Relaxed structures: GeSi4

In GeSi4, every Ge atom was replaced by C or Sn. Each began in the structure of GeSi4, and the atoms and the lattice relaxed within its symmetry.

GeSi4 (I-4m2), relaxed in LDA (CP2K):
{"group": "I-4m2", "cell": {"a": 3.839, "c": 27.095}, "sites": [["Ge", "4f", 0, 0.5, 0.6497], ["Si", "2b", 0, 0, 0.5], ["Si", "2c", 0, 0.5, 0.25], ["Si", "4e", 0, 0, 0.0987], ["Si", "4e", 0, 0, 0.2992], ["Si", "4f", 0, 0.5, 0.0495]]}

CSi4 (I-4m2), relaxed in r2SCAN (VASP):
{"group": "I-4m2", "cell": {"a": 3.519, "c": 25.433}, "sites": [["C", "4f", 0, 0.5, 0.6533], ["Si", "2b", 0, 0, 0.5], ["Si", "2c", 0, 0.5, 0.25], ["Si", "4e", 0, 0, 0.1139], ["Si", "4e", 0, 0, 0.307], ["Si", "4f", 0, 0.5, 0.0565]]}

CSi4 (I-4m2), relaxed in LDA (CP2K):
{"group": "I-4m2", "cell": {"a": 3.476, "c": 25.217}, "sites": [["C", "4f", 0, 0.5, 0.6535], ["Si", "2b", 0, 0, 0.5], ["Si", "2c", 0, 0.5, 0.25], ["Si", "4e", 0, 0, 0.1145], ["Si", "4e", 0, 0, 0.3073], ["Si", "4f", 0, 0.5, 0.0568]]}

SnSi4 (I-4m2), relaxed in r2SCAN (VASP):
{"group": "I-4m2", "cell": {"a": 3.994, "c": 28.458}, "sites": [["Si", "2b", 0, 0, 0.5], ["Si", "2c", 0, 0.5, 0.25], ["Si", "4e", 0, 0, 0.0923], ["Si", "4e", 0, 0, 0.2959], ["Si", "4f", 0, 0.5, 0.0465], ["Sn", "4f", 0, 0.5, 0.6482]]}

SnSi4 (I-4m2), relaxed in PBEsol (Quantum ESPRESSO):
{"group": "I-4m2", "cell": {"a": 3.986, "c": 28.352}, "sites": [["Si", "2b", 0, 0, 0.5], ["Si", "2c", 0, 0.5, 0.25], ["Si", "4e", 0, 0, 0.0922], ["Si", "4e", 0, 0, 0.2958], ["Si", "4f", 0, 0.5, 0.0464], ["Sn", "4f", 0, 0.5, 0.6482]]}

SnSi4 (I-4m2), relaxed in LDA (CP2K):
{"group": "I-4m2", "cell": {"a": 3.952, "c": 28.038}, "sites": [["Si", "2a", 0, 0, 0], ["Si", "2d", 0, 0.5, 0.75], ["Si", "4e", 0, 0, 0.2038], ["Si", "4e", 0, 0, 0.4073], ["Si", "4f", 0, 0.5, 0.5466], ["Sn", "4f", 0, 0.5, 0.1483]]}

SnSi4 (I-4m2), held on the lattice of GeSi4, relaxed in r2SCAN (VASP):
{"group": "I-4m2", "cell": {"a": 3.879, "c": 27.37}, "sites": [["Si", "2b", 0, 0, 0.5], ["Si", "2c", 0, 0.5, 0.25], ["Si", "4e", 0, 0, 0.0919], ["Si", "4e", 0, 0, 0.2956], ["Si", "4f", 0, 0.5, 0.0463], ["Sn", "4f", 0, 0.5, 0.6481]]}

SnSi4 (I-4m2), held on the lattice of GeSi4, relaxed in PBEsol (Quantum ESPRESSO):
{"group": "I-4m2", "cell": {"a": 3.875, "c": 27.303}, "sites": [["Si", "2b", 0, 0, 0.5], ["Si", "2c", 0, 0.5, 0.25], ["Si", "4e", 0, 0, 0.0916], ["Si", "4e", 0, 0, 0.2956], ["Si", "4f", 0, 0.5, 0.0462], ["Sn", "4f", 0, 0.5, 0.648]]}

SnSi4 (I-4m2), held on the lattice of GeSi4, relaxed in LDA (CP2K):
{"group": "I-4m2", "cell": {"a": 3.841, "c": 27.064}, "sites": [["Si", "2b", 0, 0, 0.5], ["Si", "2c", 0, 0.5, 0.25], ["Si", "4e", 0, 0, 0.0923], ["Si", "4e", 0, 0, 0.2959], ["Si", "4f", 0, 0.5, 0.0465], ["Sn", "4f", 0, 0.5, 0.6482]]}
